Relaxed structures: PbAs2S4

In PbAs2S4, every Pb atom was replaced by Ge or Sn. Each began in the structure of PbAs2S4, and the atoms and the lattice relaxed within its symmetry.

GeAs2S4 (Pnma), relaxed in PBE (GPAW):
{"group": "Pnma", "cell": {"a": 9.819, "b": 3.659, "c": 18.008}, "sites": [["As", "4c", 0.0055, 0.75, 0.3871], ["As", "4c", 0.1502, 0.75, 0.9857], ["Ge", "4c", 0.1962, 0.25, 0.1679], ["S", "4c", 0.0007, 0.75, 0.0839], ["S", "4c", 0.1433, 0.25, 0.7116], ["S", "4c", 0.1437, 0.25, 0.3463], ["S", "4c", 0.2004, 0.75, 0.5424]]}
